Relaxed structures: Au3Ag2In

One point defect at a time was put into Au3Ag2In: In-on-Ag antisite; In vacancy. The perfect cell has 24 atoms. Its lattice was held, and the atoms relaxed.

Au3Ag2In (P-6m2), relaxed in r2SCAN:
{"group": "P-6m2", "cell": {"a": 2.997, "c": 14.147}, "sites": [["Ag", "2g", 0, 0, 0.328], ["Au", "1a", 0, 0, 0], ["Au", "2h", "1/3", "2/3", 0.1655], ["In", "1d", "1/3", "2/3", 0.5]]}

Au3Ag2In (P-6m2), relaxed in r2SCAN+SOC:
{"group": "P-6m2", "cell": {"a": 2.99, "c": 14.125}, "sites": [["Ag", "2g", 0, 0, 0.3275], ["Au", "1a", 0, 0, 0], ["Au", "2i", "2/3", "1/3", 0.1647], ["In", "1f", "2/3", "1/3", 0.5]]}

A neutral In-on-Ag antisite in Au3Ag2In (P-6m2), 24-atom cell, relaxed in r2SCAN:
{"group": "P3m1", "cell": {"a": 5.995, "c": 14.147}, "sites": [["Ag", "1a", 0, 0, 0.6745], ["Ag", "3d", 0.002, 0.501, 0.3291], ["Ag", "3d", 0.5008, 0.0016, 0.674], ["Au", "1a", 0, 0, 0], ["Au", "1c", "2/3", "1/3", 0.1645], ["Au", "1c", "2/3", "1/3", 0.8351], ["Au", "3d", 0.1665, 0.333, 0.8355], ["Au", "3d", 0.1706, 0.3411, 0.1616], ["Au", "3d", 0.5012, 0.0023, 0.9983], ["In", "1a", 0, 0, 0.316], ["In", "1c", "2/3", "1/3", 0.499], ["In", "3d", 0.1673, 0.3345, 0.5051]]}

A neutral In-on-Ag antisite in Au3Ag2In (P-6m2), 24-atom cell, relaxed in PBEsol:
{"group": "P3m1", "cell": {"a": 5.925, "c": 13.993}, "sites": [["Ag", "1a", 0, 0, 0.6737], ["Ag", "3d", 0.0024, 0.5012, 0.3298], ["Ag", "3d", 0.5008, 0.0015, 0.6733], ["Au", "1a", 0, 0, 0.9999], ["Au", "1c", "2/3", "1/3", 0.1651], ["Au", "1c", "2/3", "1/3", 0.8348], ["Au", "3d", 0.1665, 0.333, 0.8353], ["Au", "3d", 0.1703, 0.3406, 0.1616], ["Au", "3d", 0.5013, 0.0026, 0.9983], ["In", "1a", 0, 0, 0.3168], ["In", "1c", "2/3", "1/3", 0.4989], ["In", "3d", 0.1673, 0.3345, 0.5053]]}

A neutral In-on-Ag antisite in Au3Ag2In (P-6m2), 24-atom cell, relaxed in r2SCAN+SOC:
{"group": "P3m1", "cell": {"a": 5.98, "c": 14.125}, "sites": [["Ag", "1a", 0, 0, 0.6749], ["Ag", "3d", 0.002, 0.501, 0.3287], ["Ag", "3d", 0.5007, 0.0015, 0.6744], ["Au", "1a", 0, 0, 0], ["Au", "1c", "2/3", "1/3", 0.1639], ["Au", "1c", "2/3", "1/3", 0.8357], ["Au", "3d", 0.1665, 0.333, 0.8362], ["Au", "3d", 0.1706, 0.3411, 0.161], ["Au", "3d", 0.5013, 0.0025, 0.9983], ["In", "1a", 0, 0, 0.3155], ["In", "1c", "2/3", "1/3", 0.4989], ["In", "3d", 0.1673, 0.3345, 0.5051]]}

A neutral In vacancy in Au3Ag2In (P-6m2), 24-atom cell, relaxed in r2SCAN:
{"group": "P-6m2", "cell": {"a": 5.995, "c": 14.147}, "sites": [["Ag", "2h", "1/3", "2/3", 0.3294], ["Ag", "6n", 0.3294, 0.1647, 0.3321], ["Au", "1c", "1/3", "2/3", 0], ["Au", "2g", 0, 0, 0.1689], ["Au", "3j", 0.3323, 0.1661, 0], ["Au", "6n", 0.5005, 0.001, 0.1664], ["In", "3k", 0.5007, 0.0013, 0.5]]}

A neutral In vacancy in Au3Ag2In (P-6m2), 24-atom cell, relaxed in PBEsol:
{"group": "P-6m2", "cell": {"a": 5.925, "c": 13.993}, "sites": [["Ag", "2h", "1/3", "2/3", 0.33], ["Ag", "6n", 0.3296, 0.1648, 0.3324], ["Au", "1c", "1/3", "2/3", 0], ["Au", "2g", 0, 0, 0.1683], ["Au", "3j", 0.3325, 0.1662, 0], ["Au", "6n", 0.5005, 0.0009, 0.1665], ["In", "3k", 0.5007, 0.0013, 0.5]]}

A neutral In vacancy in Au3Ag2In (P-6m2), 24-atom cell, relaxed in r2SCAN+SOC:
{"group": "P-6m2", "cell": {"a": 5.98, "c": 14.125}, "sites": [["Ag", "2h", "1/3", "2/3", 0.3289], ["Ag", "6n", 0.3297, 0.1649, 0.3314], ["Au", "1c", "1/3", "2/3", 0], ["Au", "2g", 0, 0, 0.168], ["Au", "3j", 0.3322, 0.1661, 0], ["Au", "6n", 0.5005, 0.001, 0.1656], ["In", "3k", 0.5007, 0.0014, 0.5]]}
